Relaxed structures: IrNiSe4

Sheets with different numbers of (100) layers were taken from layered IrNiSe4, stacked as in the bulk. Indices refer to the conventional cell of the ordered crystal (C2/m). On the hexagonal axes of the simpler crystal in which Ni and Ir aren't told apart, (100) is of the type {0001}. Each sheet stands free in vacuum, and its atoms and in-plane lattice relaxed.

A sheet of IrNiSe4 (C2/m), 1 layer, relaxed in r2SCAN+D3(BJ):
6
Lattice="5.9862 0 0 0 3.6378 0 0 0 15.6002" pbc="T T F"
Se 3.987 0 6.438
Se 0.871 1.819 6.547
Ni 0 0 7.8
Ir 2.993 1.819 7.8
Se 5.115 1.819 9.053
Se 1.999 0 9.162

A sheet of IrNiSe4 (C2/m), 1 layer, relaxed in rVV10:
6
Lattice="6.1244 0 0 0 3.7016 0 0 0 15.6002" pbc="T T F"
Se 4.081 0 6.417
Se 0.896 1.851 6.522
Ni 0 0 7.8
Ir 3.062 1.851 7.8
Se 5.228 1.851 9.079
Se 2.044 0 9.183

A sheet of IrNiSe4 (C2/m), 1 layer, relaxed in r2SCAN+rVV10:
6
Lattice="5.9845 0 0 0 3.6331 0 0 0 15.6002" pbc="T T F"
Se 3.987 0 6.438
Se 0.871 1.817 6.546
Ni 0 0 7.8
Ir 2.992 1.817 7.8
Se 5.113 1.817 9.055
Se 1.997 0 9.162

A sheet of IrNiSe4 (C2/m), 2 layers, relaxed in r2SCAN+D3(BJ):
12
Lattice="6.1764 0 0 0 3.6168 0 0 0 20.7065" pbc="T T F"
Se 4.121 0 6.489
Se 0.895 1.808 6.598
Ni 6.122 0 7.84
Ir 3.061 1.808 7.831
Se 1.993 0 9.094
Se 5.177 1.808 9.075
Se 4.064 0 11.631
Se 1.071 1.808 11.612
Ir 0.003 0 12.875
Ni 3.119 1.808 12.866
Se 2.169 0 14.108
Se 5.119 1.808 14.217

A sheet of IrNiSe4 (C2/m), 2 layers, relaxed in rVV10:
12
Lattice="6.3067 0 0 0 3.6929 0 0 0 20.7065" pbc="T T F"
Se 4.222 0 6.419
Se 0.928 1.846 6.532
Ni 6.268 0 7.799
Ir 3.139 1.846 7.776
Se 2.061 0 9.075
Se 5.297 1.846 9.056
Se 1.068 1.846 11.631
Se 4.138 0 11.65
Ir 6.296 0 12.931
Ni 3.168 1.846 12.908
Se 2.201 0 14.174
Se 5.214 1.846 14.288

A sheet of IrNiSe4 (C2/m), 2 layers, relaxed in r2SCAN+rVV10:
12
Lattice="6.1748 0 0 0 3.617 0 0 0 20.7065" pbc="T T F"
Se 4.118 0 6.483
Se 0.894 1.808 6.59
Ni 6.119 0 7.833
Ir 3.059 1.808 7.826
Se 1.991 0 9.089
Se 5.175 1.808 9.069
Se 4.064 0 11.637
Se 1.072 1.808 11.617
Ir 0.004 0 12.881
Ni 3.119 1.808 12.874
Se 2.169 0 14.117
Se 5.12 1.808 14.224

A sheet of IrNiSe4 (C2/m), 3 layers, relaxed in r2SCAN+D3(BJ):
18
Lattice="6.2109 0 0 0 3.621 0 0 0 25.8128" pbc="T T F"
Se 4.146 0 6.545
Se 0.899 1.811 6.646
Ni 6.154 0 7.888
Ir 3.071 1.811 7.87
Se 1.999 0 9.132
Se 5.191 1.811 9.109
Se 1.045 1.811 11.625
Se 4.053 0 11.675
Ir 6.187 0 12.906
Ni 3.081 1.811 12.906
Se 2.11 0 14.138
Se 5.118 1.811 14.188
Se 4.164 0 16.68
Se 0.971 1.811 16.704
Ni 0.009 0 17.925
Ir 3.092 1.811 17.943
Se 5.264 1.811 19.167
Se 2.017 0 19.268

A sheet of IrNiSe4 (C2/m), 3 layers, relaxed in rVV10:
18
Lattice="6.3392 0 0 0 3.6997 0 0 0 25.8128" pbc="T T F"
Se 4.236 0 6.424
Se 0.92 1.85 6.533
Ni 6.287 0 7.799
Ir 3.139 1.85 7.759
Se 5.301 1.85 9.044
Se 2.059 0 9.064
Se 4.138 0 11.646
Se 1.059 1.85 11.595
Ir 6.315 0 12.906
Ni 3.145 1.85 12.906
Se 2.152 0 14.167
Se 5.231 1.85 14.218
Se 4.231 0 16.749
Se 0.989 1.85 16.769
Ni 0.003 0 18.014
Ir 3.151 1.85 18.054
Se 5.37 1.85 19.28
Se 2.054 0 19.389

A sheet of IrNiSe4 (C2/m), 3 layers, relaxed in r2SCAN+rVV10:
18
Lattice="6.2105 0 0 0 3.6225 0 0 0 25.8128" pbc="T T F"
Se 4.146 0 6.528
Se 0.9 1.811 6.629
Ni 6.155 0 7.871
Ir 3.072 1.811 7.854
Se 2.001 0 9.117
Se 5.194 1.811 9.093
Se 1.044 1.811 11.621
Se 4.052 0 11.673
Ir 6.186 0 12.906
Ni 3.081 1.811 12.906
Se 2.11 0 14.14
Se 5.119 1.811 14.192
Se 4.161 0 16.696
Se 0.968 1.811 16.72
Ni 0.007 0 17.942
Ir 3.09 1.811 17.959
Se 5.262 1.811 19.184
Se 2.016 0 19.285
